Magnetic moments of DyFe4Ge2 (P42/mnm)

The starting structure is Materials Project mp-20247.

Method
VASP relaxed the atoms and the lattice in PBE, with PBE PAW potentials (Fe_pv, Ge_d, Dy_3), a 520 eV cutoff, Gaussian smearing of 0.1 eV and 4×4×7 k-points along the computed cell's own vectors. The spins are collinear and spin–orbit coupling is left out, so no moment has an orbital part. An atom's moment is the part within a sphere round it, so the atoms' moments needn't add up to the cell's. In a test, such moments on V to Ni lay typically 0.2 to 0.4 μB from measured ordered moments. In a test, a search of spin orders like the one below ended with antiparallel spins for three in four known antiferromagnets, and with parallel ones for seven in eight ferromagnets.

Computing times, on virtual CPUs of a shared Intel Xeon server
Method | k-points | Work | Runs | Total CPU time
PBE (VASP) | 4×4×7 | 1 cell of 14 atoms, relaxed | 6 | 15 h
A total includes any relaxation, mostly from another method's geometry, and further runs for band edges, spin states, other properties or references, whose cells and meshes can differ.

The 4f electrons of Dy are frozen in the core, as in Dy³⁺, so no computed moment includes theirs. By Hund's rules the free ion has 10 μB, from spin and orbit together, and a crystal's field can lower that. The PBE formation energy is against the pure elements, each relaxed by the same method, and has no fitted corrections. In a test on known compounds, such values lay typically 0.05 eV per atom from measured enthalpies, and over 0.18 in one case of ten. It doesn't show whether the crystal is stable against other compounds.

Results
Property | Method and value
Net spin moment of the 14-atom cell, without the 4f electrons of Dy | PBE gives 8.06 μB
Formation energy | PBE gives −0.296 eV/atom
Volume | PBE gives 14.17 Å³ per atom

In PBE the state given has parallel spins, and no gap or one of under 0.1 eV. Its spins started with sizes of 3 μB on Fe. The crystal was first relaxed from a start with parallel spins, and two other patterns of signs were then tried at that geometry. The first state is the one given. The nearest other had antiparallel spins that cancel, and lay 34 meV per atom of Fe above it. An order that wasn't tried may lie lower. The relaxation kept the symmetry of the atoms and their starting spins. Any distortions of under 0.02 Å were then averaged out.

Structure
The crystal is tetragonal, P42/mnm (No. 136), with a = 7.223 Å, c = 3.801 Å. These and the sites are of the conventional cell, and the computed one has 14 atoms.

Element | Site | Position | Spin moment in PBE, without the 4f electrons of Dy (μB)
Fe | 8i | 0.0843, 0.3602, 0 | 1.12
Ge | 4g | 0.2185, 0.7815, 0 | −0.08
Dy | 2b | 0, 0, 1/2 | −0.22

Experiment
The measured lattice constant a is 7.3027 Å at 295 K (Liu et al., 2013), while PBE gives 7.223 Å. The measured lattice constant c is 3.866 Å at 295 K (Liu et al., 2013), while PBE gives 3.801 Å.